Rb5TlC2O6F2 (Pm)

This crystal was derived from Tl3CO3F (P21/m) by replacing 83.3% of the Tl by Rb in an ordered pattern.

We optimised the atoms and lattice with plane-wave HSE06, keeping the symmetry. For comparison we relaxed it with r2SCAN and the machine-learned potential SevenNet-0.

Computing times, on virtual CPUs of a shared Intel Xeon server
Method | k-points | One run
HSE06 | 2×3×2 | 2.6 min on 1 CPU
r2SCAN | 4×5×4 | 3.2 min on 1 CPU
r2SCAN (second run) | 4×5×4 | 2.2 min on 1 CPU
SevenNet-0 | n/a | under 1 s on 1 CPU
One run is the wall time to compute the 16-atom cell from scratch, at fixed geometry with those k-points, plus any analysis of its bands, orbitals and charges, which differs between methods. Semilocal runs correct the energies, forces and stresses of HSE06 for a coarse k-mesh, and a single run's time leaves them out.

Spin-orbit coupling is left out of the properties listed below, though the crystal holds Tl. The formation energy's elemental references include diamond-cubic C. The HSE06 k-mesh is coarse, which can put its gap about 0.05 eV off.

Property | Method and value
Band gap (eV) | HSE06 gives 5.16, r2SCAN gives 4.33
Formation energy (eV/atom) | HSE06 gives −1.886, r2SCAN gives −2.009, SevenNet-0 gives −1.885
Volume per atom (Å³) | HSE06 gives 19.51, r2SCAN gives 18.58, SevenNet-0 gives 20.08
Harmonic-mean electron mass (m_e) | r2SCAN gives 1.146

In HSE06 the gap is indirect.

At 0 K, HSE06 finds it unstable, with imaginary vibration at the zone centre (down to 69i cm⁻¹).

Monoclinic, Pm (No. 6), with a = 7.568 Å, b = 6.163 Å, c = 7.605 Å, β = 118.3°
C 1a (0.348, 0, 0.673), 1b (0.641, 1/2, 0.312)
O 1a (0.345, 0, 0.841), 1b (0.663, 1/2, 0.154), 1a (0.182, 0, 0.507), 1b (0.794, 1/2, 0.485), 1a (0.518, 0, 0.671), 1b (0.461, 1/2, 0.293)
F 2c (0.013, 0.257, 0.007)
Rb 1a (0.341, 0, 0.233), 1b (0.661, 1/2, 0.774), 1a (0.914, 0, 0.677), 1b (0.100, 1/2, 0.351), 1a (0.775, 0, 0.101)
Tl 1b (0.231, 1/2, 0.915)

Rb has 1 C at 3.30 to 3.45, 2 F at 2.74 to 2.83 and 5 O at 2.82 to 3.34 Å; Tl has 2 F at 2.56 and 1 O at 2.56 Å.